Relaxed structures: C5H3BrN2O2

In C5H3BrN2O2 at 4 GPa, every O atom was replaced by Se or Te. Each began in the structure of C5H3BrN2O2, and the atoms and the lattice relaxed at 4 GPa within its symmetry.

C5H3BrN2O2 (P1), at 4 GPa, relaxed in r2SCAN+D3(BJ) (our DFT code):
13
Lattice="3.481 -0.0143 0.0796 1.2947 5.5252 0.1256 0.1953 0.7653 6.7125" pbc="T T T"
H 3.956 3.298 0.975
N 2.071 0.347 1.097
O 1.565 1.462 1.147
O 4.113 5.421 2.084
Br 2.479 3.003 3.329
H 1.928 5.885 3.725
C 2.412 5.522 4.617
C 2.816 4.197 4.737
C 1.329 0.825 5.573
H 0.998 1.857 5.575
N 3.406 3.675 5.803
C 3.646 4.477 6.831
C 3.263 5.808 6.801

C5H3BrN2O2 (P1), at 4 GPa, relaxed in r2SCAN+D3(BJ)-ATM (our DFT code):
13
Lattice="3.4921 -0.011 0.0783 1.3041 5.5361 0.1228 0.1939 0.7639 6.7155" pbc="T T T"
H 3.975 3.313 0.971
N 2.077 0.35 1.095
O 1.57 1.465 1.143
O 4.129 5.436 2.078
Br 2.489 3.01 3.332
H 1.935 5.89 3.726
C 2.422 5.529 4.618
C 2.828 4.205 4.739
C 1.33 0.822 5.575
H 0.998 1.854 5.577
N 3.421 3.685 5.803
C 3.662 4.489 6.83
C 3.276 5.818 6.8

C5H3BrN2O2 (P1), at 4 GPa, relaxed in optB88-vdW (SIESTA):
13
Lattice="3.4497 -0.0384 0.0983 1.2458 5.5452 0.1314 0.2228 0.7653 6.8041" pbc="T T T"
H 3.938 3.27 1.007
N 2.073 0.335 1.132
O 1.576 1.497 1.184
O 4.074 5.398 2.155
Br 2.459 2.982 3.356
H 1.846 5.912 3.768
C 2.358 5.539 4.683
C 2.787 4.184 4.794
C 1.314 0.836 5.665
H 0.95 1.895 5.683
N 3.394 3.639 5.88
C 3.629 4.458 6.932
C 3.228 5.817 6.913

C5H3BrN2Se2 (P1), at 4 GPa, relaxed in HSE06+D3 (VASP):
13
Lattice="4.1925 -0.0968 0.306 1.4382 5.118 0.1757 0.6288 0.6499 7.5932" pbc="T T T"
H 4.831 2.888 0.51
N 2.609 0.241 1.06
Se 1.25 1.183 1.906
Se 5.221 4.633 2.487
Br 3.003 2.782 4.072
H 0.938 0.438 4.747
C 3.583 3.864 5.508
C 3.067 5.139 5.641
N 4.409 3.31 6.358
C 2.006 0.747 6.572
H 1.584 1.733 6.702
C 4.775 4.018 7.419
C 4.319 5.306 7.674

C5H3BrN2Se2 (P1), at 4 GPa, relaxed in rVV10 (our DFT code):
13
Lattice="4.26 -0.0525 0.3658 1.5162 5.1343 0.2058 0.761 0.672 7.5265" pbc="T T T"
H 4.978 2.926 0.538
N 2.713 0.317 1.045
Se 1.278 1.213 1.971
Se 5.402 4.641 2.558
Br 3.105 2.792 4.076
H 0.995 0.468 4.75
C 3.753 3.907 5.519
C 3.23 5.188 5.659
N 4.616 3.351 6.343
C 2.138 0.796 6.544
H 1.719 1.787 6.681
C 5.027 4.077 7.397
C 4.577 5.38 7.656

C5H3BrN2Se2 (P1), at 4 GPa, relaxed in r2SCAN+D3(BJ) (our DFT code):
13
Lattice="4.1917 -0.0749 0.3625 1.4667 5.1235 0.1821 0.7386 0.6349 7.5311" pbc="T T T"
H 4.835 2.884 0.546
N 2.66 0.283 1.054
Se 1.26 1.183 1.942
Se 5.282 4.634 2.516
Br 3.034 2.78 4.069
H 1.008 0.448 4.737
C 3.663 3.865 5.506
C 3.168 5.151 5.631
N 4.489 3.295 6.345
C 2.117 0.756 6.541
H 1.721 1.75 6.674
C 4.89 4.008 7.398
C 4.47 5.313 7.64

C5H3BrN2Se2 (P1), at 4 GPa, relaxed in r2SCAN+D3(BJ)-ATM (our DFT code):
13
Lattice="4.1996 -0.0732 0.3548 1.4716 5.1333 0.1795 0.7252 0.6363 7.5439" pbc="T T T"
H 4.853 2.9 0.535
N 2.658 0.282 1.052
Se 1.258 1.182 1.94
Se 5.289 4.645 2.51
Br 3.038 2.787 4.074
H 0.998 0.445 4.744
C 3.664 3.875 5.51
C 3.165 5.159 5.636
N 4.493 3.308 6.348
C 2.104 0.755 6.55
H 1.704 1.748 6.683
C 4.891 4.022 7.401
C 4.463 5.324 7.646

C5H3BrN2Se2 (P1), at 4 GPa, relaxed in optB88-vdW (SIESTA):
13
Lattice="4.2599 -0.0623 0.4005 1.5041 5.1806 0.2399 0.8231 0.7096 7.5058" pbc="T T T"
H 4.99 2.942 0.62
N 2.789 0.373 1.019
Se 1.316 1.253 1.981
Se 5.433 4.672 2.614
Br 3.13 2.816 4.109
H 0.972 0.465 4.736
C 3.775 3.937 5.551
C 3.232 5.239 5.687
N 4.656 3.375 6.389
C 2.176 0.834 6.534
H 1.734 1.846 6.665
C 5.08 4.134 7.438
C 4.641 5.469 7.679

C5H3BrN2Te2 (P1), at 4 GPa, relaxed in HSE06+D3 (VASP):
13
Lattice="4.5813 0.2138 0.2858 2.0627 5.3913 0.1756 0.7035 0.7153 7.474" pbc="T T T"
N 2.818 0.441 0.951
Te 1.331 1.407 2.001
Te 6.218 5.02 2.473
Br 3.582 3.016 4.207
H 2.862 5.809 5.018
C 4.296 4.254 5.454
C 3.687 5.479 5.63
N 5.32 3.84 6.148
C 2.083 0.875 6.488
H 1.594 1.825 6.648
C 5.78 4.614 7.119
H 2.063 4.033 7.369
C 5.195 5.83 7.476

C5H3BrN2Te2 (P1), at 4 GPa, relaxed in rVV10 (our DFT code):
13
Lattice="4.6483 0.2799 0.3179 2.169 5.4186 0.2034 0.7777 0.7445 7.4375" pbc="T T T"
N 2.909 0.518 0.919
Te 1.369 1.469 2.047
Te 6.437 5.057 2.512
Br 3.657 3.024 4.266
H 2.975 5.881 5.072
C 4.447 4.326 5.474
C 3.829 5.557 5.66
N 5.505 3.917 6.132
C 2.154 0.934 6.48
H 1.659 1.884 6.659
C 6.006 4.706 7.091
H 2.25 4.061 7.276
C 5.42 5.931 7.463

C5H3BrN2Te2 (P1), at 4 GPa, relaxed in r2SCAN+D3(BJ) (our DFT code):
13
Lattice="4.5904 0.2491 0.3112 2.1086 5.3905 0.1867 0.7533 0.7184 7.4459" pbc="T T T"
N 2.858 0.479 0.934
Te 1.342 1.417 2.027
Te 6.306 5.024 2.485
Br 3.601 3.017 4.238
H 2.914 5.836 5.047
C 4.358 4.279 5.461
C 3.751 5.507 5.642
N 5.394 3.86 6.131
C 2.125 0.898 6.484
H 1.64 1.846 6.662
C 5.881 4.633 7.096
H 2.166 4.011 7.298
C 5.305 5.854 7.46

C5H3BrN2Te2 (P1), at 4 GPa, relaxed in r2SCAN+D3(BJ)-ATM (our DFT code):
13
Lattice="4.5981 0.2494 0.3079 2.1122 5.3982 0.1814 0.7484 0.714 7.4611" pbc="T T T"
N 2.858 0.477 0.934
Te 1.341 1.415 2.026
Te 6.312 5.032 2.479
Br 3.607 3.022 4.241
H 2.92 5.839 5.051
C 4.364 4.283 5.467
C 3.756 5.51 5.648
N 5.399 3.863 6.138
C 2.124 0.893 6.496
H 1.639 1.841 6.674
C 5.884 4.636 7.104
H 2.16 4.015 7.311
C 5.306 5.856 7.469
